Relaxed structures: MnFe2Ni

Films of MnFe2Ni with (11-20) faces were cut to different thicknesses. Each has the bulk's composition, and bare surfaces. The in-plane lattice was held at the bulk's, and all atoms relaxed.

The (11-20) surface of MnFe2Ni (P-6m2), 3.7 Å film, spin-polarized, relaxed in PBEsol:
12
Lattice="7.8488 0 0 0 4.2323 0 0 0 15.4434" pbc="T T F"
Mn 0 3.057 6.319
Fe 1.986 0.87 6.498
Fe 5.863 0.87 6.498
Ni 3.924 3.64 6.52
Mn 0 0.946 7.722
Ni 3.924 1.541 7.722
Fe 1.944 3.017 7.722
Fe 5.904 3.017 7.722
Fe 1.986 0.87 8.945
Fe 5.863 0.87 8.945
Ni 3.924 3.64 8.923
Mn 0 3.057 9.124

The (11-20) surface of MnFe2Ni (P-6m2), 3.7 Å film, spin-polarized, relaxed in r2SCAN (doubtful):
12
Lattice="8.4353 0 0 0 4.4857 0 0 0 15.4434" pbc="T T F"
Mn 0 3.548 6.269
Fe 2.241 0.783 6.548
Fe 6.194 0.783 6.548
Ni 4.218 3.817 6.594
Mn 0 1.4 7.722
Ni 4.218 1.59 7.722
Fe 2.113 3.031 7.722
Fe 6.322 3.031 7.722
Ni 4.218 3.817 8.85
Fe 2.241 0.783 8.896
Fe 6.194 0.783 8.896
Mn 0 3.548 9.175

The (11-20) surface of MnFe2Ni (P-6m2), 4.9 Å film, spin-polarized, relaxed in PBEsol:
16
Lattice="7.8488 0 0 0 4.2323 0 0 0 16.6652" pbc="T T F"
Mn 0 3.044 6.136
Fe 1.977 0.906 6.43
Fe 5.872 0.906 6.43
Ni 3.924 3.578 6.461
Fe 1.956 3.05 7.647
Fe 5.892 3.05 7.647
Mn 0 0.923 7.709
Ni 3.924 1.473 7.666
Fe 1.956 0.934 9.018
Fe 5.892 0.934 9.018
Mn 0 3.039 8.956
Ni 3.924 3.589 9
Ni 3.924 1.462 10.204
Fe 1.977 3.022 10.235
Fe 5.872 3.022 10.235
Mn 0 0.927 10.53

The (11-20) surface of MnFe2Ni (P-6m2), 4.9 Å film, spin-polarized, relaxed in r2SCAN (doubtful):
16
Lattice="8.4353 0 0 0 4.4857 0 0 0 16.6652" pbc="T T F"
Mn 0 2.918 6.12
Fe 2.285 1.045 6.465
Fe 6.15 1.045 6.465
Ni 4.218 4.002 6.59
Mn 0 0.588 7.608
Ni 4.218 1.743 7.651
Fe 2.156 3.301 7.653
Fe 6.279 3.301 7.653
Fe 2.156 1.058 9.012
Fe 6.279 1.058 9.012
Ni 4.218 3.986 9.015
Mn 0 2.831 9.057
Ni 4.218 1.759 10.075
Fe 2.285 3.288 10.2
Fe 6.15 3.288 10.2
Mn 0 0.675 10.545

The (11-20) surface of MnFe2Ni (P-6m2), 6.1 Å film, spin-polarized, relaxed in PBEsol (doubtful):
20
Lattice="7.8488 0 0 0 4.2323 0 0 0 17.8869" pbc="T T F"
Fe 2.038 0.755 6.498
Fe 5.811 0.755 6.498
Mn 0 3.513 6.492
Ni 3.924 3.453 6.529
Mn 0 1.359 7.676
Ni 3.924 1.39 7.715
Fe 1.927 2.862 7.69
Fe 5.922 2.862 7.69
Fe 1.918 0.708 8.943
Fe 5.931 0.708 8.943
Mn 0 3.505 8.943
Ni 3.924 3.508 8.943
Mn 0 1.359 10.211
Ni 3.924 1.39 10.172
Fe 1.927 2.862 10.197
Fe 5.922 2.862 10.197
Fe 2.038 0.755 11.389
Fe 5.811 0.755 11.389
Mn 0 3.513 11.395
Ni 3.924 3.453 11.358

The (11-20) surface of MnFe2Ni (P-6m2), 6.1 Å film, spin-polarized, relaxed in r2SCAN (doubtful):
20
Lattice="8.4353 0 0 0 4.4857 0 0 0 17.8869" pbc="T T F"
Mn 0 3.525 6.054
Fe 2.312 0.794 6.46
Fe 6.124 0.794 6.46
Ni 4.218 3.757 6.564
Mn 0 1.366 7.521
Fe 2.141 3.077 7.631
Fe 6.294 3.077 7.631
Ni 4.218 1.534 7.663
Fe 2.177 0.822 8.943
Fe 6.258 0.822 8.943
Mn 0 3.622 8.943
Ni 4.218 3.743 8.943
Ni 4.218 1.534 10.224
Fe 2.141 3.077 10.256
Fe 6.294 3.077 10.256
Mn 0 1.366 10.366
Ni 4.218 3.757 11.323
Fe 2.312 0.794 11.427
Fe 6.124 0.794 11.427
Mn 0 3.525 11.833

The (11-20) surface of MnFe2Ni (P-6m2), 7.3 Å film, spin-polarized, relaxed in PBEsol (doubtful):
24
Lattice="7.8488 0 0 0 4.2323 0 0 0 19.1086" pbc="T T F"
Fe 2.063 0.743 6.509
Fe 5.786 0.743 6.509
Ni 3.924 3.428 6.52
Mn 0 3.528 6.499
Mn 0 1.369 7.632
Ni 3.924 1.39 7.741
Fe 1.918 2.861 7.707
Fe 5.93 2.861 7.707
Ni 3.924 3.515 8.946
Fe 1.907 0.712 8.952
Fe 5.941 0.712 8.952
Mn 0 3.532 8.954
Mn 0 1.416 10.155
Ni 3.924 1.399 10.162
Fe 1.907 2.828 10.157
Fe 5.941 2.828 10.157
Fe 1.918 0.745 11.402
Fe 5.93 0.745 11.402
Ni 3.924 3.506 11.368
Mn 0 3.485 11.476
Ni 3.924 1.312 12.589
Mn 0 1.411 12.609
Fe 2.063 2.859 12.599
Fe 5.786 2.859 12.599

The (11-20) surface of MnFe2Ni (P-6m2), 7.3 Å film, spin-polarized, relaxed in r2SCAN (doubtful):
24
Lattice="8.4353 0 0 0 4.4857 0 0 0 19.1086" pbc="T T F"
Mn 0 3.539 5.977
Fe 2.332 0.783 6.424
Fe 6.104 0.783 6.424
Ni 4.218 3.766 6.542
Mn 0 1.37 7.437
Ni 4.218 1.548 7.648
Fe 2.152 3.051 7.582
Fe 6.284 3.051 7.582
Mn 0 3.633 8.842
Fe 2.167 0.842 8.918
Fe 6.269 0.842 8.918
Ni 4.218 3.706 8.938
Ni 4.218 1.464 10.17
Fe 2.167 3.085 10.191
Fe 6.269 3.085 10.191
Mn 0 1.39 10.266
Fe 2.152 0.808 11.527
Fe 6.284 0.808 11.527
Ni 4.218 3.791 11.461
Mn 0 3.613 11.672
Ni 4.218 1.523 12.567
Fe 2.332 3.026 12.684
Fe 6.104 3.026 12.684
Mn 0 1.296 13.132
